Crystal record: ZnMnNiO4 (Imma)

ZnMnNiO4 was modelled from ZnFeNiO4 (Imma; itself made from GeFe2O4 by substitution) by replacing Fe by Mn.

The geometry is from PBE (420 eV cutoff) under symmetry constraints. Values from the machine-learned potential PET-OMat-S follow a separate relaxation.

Computing times, on virtual CPUs of a shared Intel Xeon (Granite Rapids) server
Method | k-points | One run
PBE | 8×8×8 | 1.8 min on 6 CPUs
HSE06 | 4×4×4 | 1.8 min on 8 CPUs
PET-OMat-S | n/a | under 1 s on 1 CPU
One run is the wall time to compute the 14-atom cell from scratch, at fixed geometry with those k-points, plus any analysis of its bands, orbitals and charges, which differs between methods.

PBE often misses the gap of magnetic compounds like this one. The formation energy's elemental references include antiferromagnetic fcc Mn. Bulk ZnMnNiO4 was computed with one antiparallel order, which can lower its symmetry. At its relaxed geometry under PBE, the parallel order ends about 90 meV per magnetic atom higher, and no other order was tried.

The crystal is orthorhombic (Imma). Its primitive cell in POSCAR format:
ZnMnNiO4
1.0
2.9246 4.2385 -2.9205
-2.9246 4.2385 2.9205
2.9246 -4.2385 2.9205
O Mn Ni Zn
8 2 2 2
Direct
0.2425 0.7236 0.5189
0.2953 0.2764 0.0189
0.7485 0.2778 0.0293
0.7485 0.7191 0.4707
0.2515 0.7222 0.9707
0.2515 0.2809 0.5293
0.7575 0.2764 0.4811
0.7047 0.7236 0.9811
0 0.5 0.5
0.5 0.5 0
0.5 0.5 0.5
0.5 0 0
0.1118 0.8618 0.25
0.8882 0.1382 0.75

Mn has 6 O at 1.90 to 1.95 Å; Zn has 4 O at 1.96 to 2.02 Å; Ni has 6 O at 2.00 to 2.11 Å.

At 0 K, PET-OMat-S finds no imaginary vibration at the zone centre.

Formation energy (eV/atom): PBE gives −1.374
Spin moment per atom (μB): PBE gives 0.14
Volume per atom (Å³): PBE gives 10.34, PET-OMat-S gives 10.60
Bulk modulus (GPa): PET-OMat-S gives 155

It has no band gap in PBE.